Relaxed structures: ZrMoN2

Biaxial strain was applied to ZrMoN2 in the (0001) plane. Positive strain is tensile. The atoms and the rest of the lattice relaxed, so that the only stress is the imposed one.

ZrMoN2 (P-3m1), +0.5% biaxial strain in the (0001) plane, relaxed in PBEsol (GPAW):
{"group": "P-3m1", "cell": {"a": 2.948, "c": 5.781}, "sites": [["Mo", "1a", 0, 0, 0], ["N", "2d", "1/3", "2/3", 0.7631], ["Zr", "1b", 0, 0, 0.5]]}

ZrMoN2 (P-3m1), +1% biaxial strain in the (0001) plane, relaxed in PBEsol (GPAW):
{"group": "P-3m1", "cell": {"a": 2.963, "c": 5.765}, "sites": [["Mo", "1a", 0, 0, 0], ["N", "2d", "1/3", "2/3", 0.7629], ["Zr", "1b", 0, 0, 0.5]]}

ZrMoN2 (P-3m1), +1.5% biaxial strain in the (0001) plane, relaxed in PBEsol (GPAW):
{"group": "P-3m1", "cell": {"a": 2.977, "c": 5.749}, "sites": [["Mo", "1a", 0, 0, 0], ["N", "2d", "1/3", "2/3", 0.7626], ["Zr", "1b", 0, 0, 0.5]]}

ZrMoN2 (P-3m1), +1.5% biaxial strain in the (0001) plane, other dimensions held, relaxed in PBEsol (GPAW):
{"group": "P-3m1", "cell": {"a": 2.977, "c": 5.796}, "sites": [["Mo", "1a", 0, 0, 0], ["N", "2d", "1/3", "2/3", 0.763], ["Zr", "1b", 0, 0, 0.5]]}
